Computed properties of Ti5Mo4Ir (P4/mmm)

Ti5Mo4Ir was derived from Ta5Mo4Co (P4/mmm) by replacing Ta by Ti, then replacing Co by Ir.

We optimised the atoms and lattice with plane-wave r2SCAN in our DFT code, keeping the symmetry. For comparison we relaxed it with the hybrid HSE06 (our DFT code), PBEsol (our DFT code) and the machine-learned potential MACE-MPA-0.

Computing times, on virtual CPUs of a shared AMD EPYC server
Method | k-points | One run
r2SCAN (our DFT code) | 9×9×2 | 40 s on 1 CPU
r2SCAN (VASP) | 9×9×2 | not given
PBEsol (our DFT code) | 9×9×2 | 40 s on 1 CPU
r2SCAN+rVV10 (our DFT code) | 9×9×2 | 32 s on 1 CPU
HSE06 (our DFT code) | 9×9×2 | 55 s on 4 CPUs
HISS (our DFT code) | 9×9×2 | 59 s on 4 CPUs
MACE-MPA-0 | n/a | under 1 s on 1 CPU
One run is the wall time to compute the 10-atom cell from scratch, at fixed geometry with those k-points, plus any analysis of its bands, orbitals and charges, which differs between methods.

HSE06 tends to make a metal's bands too wide and its moments too large, so a GGA is often nearer to measurement. The density of states is a broadened average over interpolated bands, and can be 20% or more from the value at the Fermi level itself.

The crystal is tetragonal (P4/mmm). Its primitive cell in fractional coordinates:
a, b, c = 3.121, 3.121, 15.882 Å; α, β, γ = 90°, 90°, 90°
Ir 0.5 0.5 0.5
Mo 0.5 0.5 0.1004
Mo 0.5 0.5 0.8996
Mo 0.5 0.5 0.3014
Mo 0.5 0.5 0.6986
Ti 0 0 0
Ti 0 0 0.2028
Ti 0 0 0.7972
Ti 0 0 0.4006
Ti 0 0 0.5994

Property | Method and value
Formation energy (eV/atom) | r2SCAN gives −0.256, HSE06 gives −0.220, PBEsol gives −0.259, MACE-MPA-0 gives −0.258
Volume per atom (Å³) | r2SCAN gives 15.47, HSE06 gives 15.32, PBEsol gives 15.10, MACE-MPA-0 gives 15.66
Bulk modulus (GPa) | MACE-MPA-0 gives 148
Density of states at E_F (states/eV per atom) | r2SCAN gives 1.27, HSE06 gives 1.06, PBEsol gives 1.24
Highest phonon at Γ (cm⁻¹) | PBEsol gives 318, MACE-MPA-0 gives 262

It has no band gap in r2SCAN, and the states at the Fermi level are mainly Ti d and Mo d. It has none in HSE06 or HISS either.

At 0 K, PBEsol finds no imaginary vibration at the zone centre.